Relaxed structures: Mg2CdZnO4

Films of Mg2CdZnO4 with (11-20) faces were cut to different thicknesses. Each has the bulk's composition, and bare surfaces. Indices refer to the conventional cell of the ordered crystal (P3m1). The in-plane lattice was held at the bulk's, and all atoms relaxed.

Mg2CdZnO4 (P3m1), relaxed in HSE06:
{"group": "P3m1", "cell": {"a": 3.335, "c": 10.728}, "sites": [["Cd", "1c", "2/3", "1/3", 0.7536], ["Mg", "1b", "1/3", "2/3", 0.4849], ["Mg", "1c", "2/3", "1/3", 0.2485], ["O", "1b", "1/3", "2/3", 0.1986], ["O", "1b", "1/3", "2/3", 0.6679], ["O", "1c", "2/3", "1/3", 0.4315], ["O", "1c", "2/3", "1/3", 0.9607], ["Zn", "1b", "1/3", "2/3", 0.0149]]}

Mg2CdZnO4 (P3m1), relaxed in PBEsol:
{"group": "P3m1", "cell": {"a": 3.327, "c": 10.733}, "sites": [["Cd", "1c", "2/3", "1/3", 0.7557], ["Mg", "1b", "1/3", "2/3", 0.4849], ["Mg", "1c", "2/3", "1/3", 0.2472], ["O", "1b", "1/3", "2/3", 0.1975], ["O", "1b", "1/3", "2/3", 0.6682], ["O", "1c", "2/3", "1/3", 0.4307], ["O", "1c", "2/3", "1/3", 0.9619], ["Zn", "1b", "1/3", "2/3", 0.0146]]}

The (11-20) surface of Mg2CdZnO4 (P3m1), 5.0 Å film, relaxed in HSE06:
24
Lattice="10.7277 0 0 0 5.7768 0 0 0 16.3269" pbc="T T F"
O 3.585 1.063 6.329
O 0.497 4.8 6.548
Cd 2.594 5.014 6.461
O 8.632 0.929 6.597
O 6.133 4.829 6.607
Mg 5.432 0.809 6.654
Mg 8.003 4.906 6.675
Zn 10.479 0.743 6.769
O 0.546 1.889 8.163
Cd 2.795 1.947 8.163
O 6.047 1.92 8.163
Mg 8.033 1.952 8.163
Mg 5.46 3.837 8.163
O 8.673 3.822 8.163
Zn 10.681 3.785 8.163
O 3.489 3.983 8.163
Zn 10.479 0.743 9.558
Mg 5.432 0.809 9.673
O 8.632 0.929 9.73
O 6.133 4.829 9.719
Mg 8.003 4.906 9.652
O 0.497 4.8 9.779
Cd 2.594 5.014 9.865
O 3.585 1.063 9.998

The (11-20) surface of Mg2CdZnO4 (P3m1), 5.0 Å film, relaxed in PBEsol:
24
Lattice="10.7328 0 0 0 5.7623 0 0 0 16.3269" pbc="T T F"
O 3.587 1.093 6.311
O 0.469 4.757 6.537
Cd 2.551 5.066 6.504
Mg 5.439 0.799 6.647
O 8.641 0.933 6.58
O 6.15 4.801 6.596
Mg 8.028 4.878 6.661
Zn 10.473 0.715 6.803
O 0.567 1.874 8.163
O 6.054 1.91 8.163
Mg 8.041 1.937 8.163
Cd 2.814 1.962 8.163
Mg 5.468 3.827 8.163
O 8.696 3.801 8.163
Zn 10.691 3.756 8.163
O 3.491 3.999 8.163
Zn 10.473 0.715 9.524
Mg 5.439 0.799 9.679
O 8.641 0.933 9.747
O 6.15 4.801 9.731
Mg 8.028 4.878 9.666
O 0.469 4.757 9.79
Cd 2.551 5.066 9.823
O 3.587 1.093 10.016

The (11-20) surface of Mg2CdZnO4 (P3m1), 5.0 Å film, relaxed in r2SCAN:
24
Lattice="10.7517 0 0 0 5.7586 0 0 0 16.3269" pbc="T T F"
O 3.599 1.078 6.319
O 0.48 4.766 6.546
Cd 2.58 5.021 6.473
Mg 5.449 0.811 6.645
O 8.655 0.928 6.595
O 6.157 4.811 6.606
Mg 8.031 4.879 6.663
Zn 10.495 0.726 6.788
O 0.553 1.876 8.163
Cd 2.803 1.949 8.163
O 6.063 1.913 8.163
Mg 8.049 1.943 8.163
Mg 5.477 3.827 8.163
O 8.699 3.806 8.163
Zn 10.701 3.76 8.163
O 3.507 3.987 8.163
Zn 10.495 0.726 9.539
Mg 5.449 0.811 9.681
O 8.655 0.928 9.732
O 6.157 4.811 9.721
Mg 8.031 4.879 9.664
O 0.48 4.766 9.781
Cd 2.58 5.021 9.854
O 3.599 1.078 10.008

The (11-20) surface of Mg2CdZnO4 (P3m1), 6.7 Å film, relaxed in HSE06:
32
Lattice="10.7277 0 0 0 5.7768 0 0 0 17.9904" pbc="T T F"
O 3.597 1.047 6.248
Cd 2.599 5.005 6.436
O 8.632 0.921 6.631
O 0.5 4.814 6.558
O 6.14 4.84 6.627
Mg 5.426 0.809 6.69
Mg 8.002 4.91 6.705
Zn 10.47 0.739 6.869
Cd 2.739 1.946 8.007
Mg 5.461 3.829 8.123
Zn 10.647 3.795 8.11
O 3.497 3.961 8.106
O 0.521 1.909 8.195
O 6.045 1.918 8.174
Mg 8.032 1.943 8.164
O 8.648 3.827 8.183
O 8.648 0.939 9.807
O 0.521 4.798 9.796
O 6.045 4.806 9.816
Mg 8.032 4.831 9.827
Mg 5.461 0.941 9.868
Zn 10.647 0.907 9.881
O 3.497 1.073 9.884
Cd 2.739 4.834 9.983
Zn 10.47 3.627 11.122
Mg 8.002 2.022 11.286
Mg 5.426 3.697 11.301
O 0.5 1.926 11.432
O 6.14 1.952 11.363
O 8.632 3.81 11.36
Cd 2.599 2.116 11.555
O 3.597 3.936 11.742

The (11-20) surface of Mg2CdZnO4 (P3m1), 6.7 Å film, relaxed in PBEsol:
32
Lattice="10.7328 0 0 0 5.7623 0 0 0 17.9904" pbc="T T F"
O 3.598 1.065 6.228
Cd 2.542 5.056 6.498
O 8.642 0.928 6.614
O 0.456 4.778 6.55
O 6.165 4.81 6.612
Mg 5.431 0.792 6.683
Mg 8.038 4.881 6.681
Zn 10.463 0.722 6.916
Cd 2.753 1.96 7.996
Mg 5.469 3.816 8.118
Zn 10.654 3.773 8.121
O 3.499 3.977 8.113
O 0.539 1.9 8.207
O 6.049 1.904 8.175
Mg 8.038 1.928 8.167
O 8.666 3.809 8.187
O 8.666 0.928 9.803
O 0.539 4.781 9.784
O 6.049 4.785 9.816
Mg 8.038 4.81 9.823
Mg 5.469 0.935 9.872
Zn 10.654 0.892 9.869
O 3.499 1.095 9.878
Cd 2.753 4.841 9.994
Zn 10.463 3.603 11.074
Mg 8.038 1.999 11.309
Mg 5.431 3.673 11.307
O 0.456 1.897 11.44
O 6.165 1.929 11.378
O 8.642 3.81 11.377
Cd 2.542 2.174 11.492
O 3.598 3.946 11.763

The (11-20) surface of Mg2CdZnO4 (P3m1), 6.7 Å film, relaxed in r2SCAN:
32
Lattice="10.7517 0 0 0 5.7586 0 0 0 17.9904" pbc="T T F"
O 3.612 1.06 6.235
Cd 2.584 5.011 6.457
O 8.657 0.919 6.632
O 0.481 4.783 6.558
O 6.165 4.822 6.626
Mg 5.443 0.809 6.681
Mg 8.033 4.881 6.687
Zn 10.487 0.724 6.898
Cd 2.74 1.948 8
Mg 5.476 3.819 8.124
Zn 10.664 3.775 8.115
O 3.514 3.963 8.113
O 0.522 1.899 8.207
O 6.062 1.91 8.175
Mg 8.048 1.932 8.168
O 8.671 3.813 8.184
O 8.671 0.933 9.806
O 0.522 4.778 9.783
O 6.062 4.789 9.816
Mg 8.048 4.812 9.822
Mg 5.476 0.94 9.867
Zn 10.664 0.895 9.876
O 3.514 1.084 9.877
Cd 2.74 4.827 9.991
Zn 10.487 3.603 11.093
Mg 8.033 2.002 11.303
Mg 5.443 3.689 11.31
O 0.481 1.903 11.433
O 6.165 1.943 11.364
O 8.657 3.799 11.358
Cd 2.584 2.132 11.534
O 3.612 3.939 11.755

The (11-20) surface of Mg2CdZnO4 (P3m1), 8.3 Å film, relaxed in HSE06:
40
Lattice="10.7277 0 0 0 5.7768 0 0 0 19.6538" pbc="T T F"
O 3.602 1.043 6.207
Cd 2.604 4.999 6.37
O 8.636 0.922 6.643
O 0.51 4.812 6.587
O 6.141 4.847 6.638
Mg 5.426 0.814 6.681
Mg 8.001 4.912 6.72
Zn 10.473 0.736 6.865
Cd 2.744 1.927 7.98
O 3.501 3.941 8.031
Mg 5.466 3.838 8.146
O 0.522 1.918 8.195
O 6.047 1.924 8.174
Mg 8.029 1.943 8.178
O 8.643 3.823 8.194
Zn 10.639 3.808 8.161
Mg 5.481 0.941 9.827
O 3.513 1.035 9.827
O 8.603 0.962 9.827
Zn 10.605 0.952 9.827
O 0.442 4.811 9.827
Cd 2.661 4.818 9.827
O 6.064 4.793 9.827
Mg 8.06 4.811 9.827
O 0.522 1.918 11.459
O 6.047 1.924 11.48
Mg 8.029 1.943 11.476
Mg 5.466 3.838 11.508
O 8.643 3.823 11.46
Zn 10.639 3.808 11.493
O 3.501 3.941 11.623
Cd 2.744 1.927 11.674
Zn 10.473 0.736 12.789
Mg 8.001 4.912 12.934
Mg 5.426 0.814 12.973
O 8.636 0.922 13.011
O 6.141 4.847 13.016
O 0.51 4.812 13.067
Cd 2.604 4.999 13.284
O 3.602 1.043 13.446

The (11-20) surface of Mg2CdZnO4 (P3m1), 8.3 Å film, relaxed in PBEsol:
40
Lattice="10.7328 0 0 0 5.7623 0 0 0 19.6538" pbc="T T F"
O 3.6 1.066 6.193
Cd 2.549 5.051 6.431
O 8.647 0.929 6.623
O 0.468 4.773 6.583
O 6.162 4.819 6.622
Mg 5.43 0.801 6.674
Mg 8.033 4.884 6.695
Zn 10.466 0.716 6.916
Cd 2.751 1.937 7.98
O 3.505 3.951 8.034
Mg 5.476 3.827 8.143
O 0.535 1.91 8.209
O 6.053 1.911 8.173
Mg 8.038 1.93 8.176
O 8.658 3.806 8.195
Zn 10.642 3.786 8.175
Mg 5.482 0.932 9.827
Zn 10.615 0.943 9.827
O 3.51 1.045 9.827
O 8.624 0.957 9.827
O 0.439 4.793 9.827
Cd 2.651 4.814 9.827
O 6.075 4.774 9.827
Mg 8.075 4.795 9.827
O 0.535 1.91 11.445
O 6.053 1.911 11.481
Mg 8.038 1.93 11.478
Mg 5.476 3.827 11.511
O 8.658 3.806 11.459
Zn 10.642 3.786 11.479
O 3.505 3.951 11.62
Cd 2.751 1.937 11.674
Zn 10.466 0.716 12.738
Mg 5.43 0.801 12.98
O 8.647 0.929 13.031
O 6.162 4.819 13.031
Mg 8.033 4.884 12.959
O 0.468 4.773 13.071
Cd 2.549 5.051 13.223
O 3.6 1.066 13.461

The (11-20) surface of Mg2CdZnO4 (P3m1), 8.3 Å film, relaxed in r2SCAN:
40
Lattice="10.7517 0 0 0 5.7586 0 0 0 19.6538" pbc="T T F"
O 3.617 1.058 6.197
Cd 2.594 5.004 6.389
O 8.663 0.92 6.643
O 0.496 4.78 6.595
O 6.165 4.829 6.637
Mg 5.443 0.816 6.673
Mg 8.031 4.884 6.703
Zn 10.492 0.72 6.897
Cd 2.745 1.926 7.979
O 3.52 3.94 8.037
Mg 5.483 3.828 8.148
O 0.523 1.91 8.208
O 6.064 1.916 8.175
Mg 8.045 1.934 8.179
O 8.665 3.808 8.195
Zn 10.655 3.788 8.171
Mg 5.492 0.937 9.827
Zn 10.62 0.946 9.827
O 3.526 1.039 9.827
O 8.626 0.96 9.827
O 0.426 4.793 9.827
Cd 2.646 4.806 9.827
O 6.085 4.776 9.827
Mg 8.08 4.794 9.827
O 0.523 1.91 11.445
O 6.064 1.916 11.479
Mg 8.045 1.934 11.475
Mg 5.483 3.828 11.506
O 8.665 3.808 11.459
Zn 10.655 3.788 11.483
O 3.52 3.94 11.617
Cd 2.745 1.926 11.675
Zn 10.492 0.72 12.757
Mg 5.443 0.816 12.981
O 8.663 0.92 13.011
O 6.165 4.829 13.017
Mg 8.031 4.884 12.95
O 0.496 4.78 13.059
Cd 2.594 5.004 13.265
O 3.617 1.058 13.457
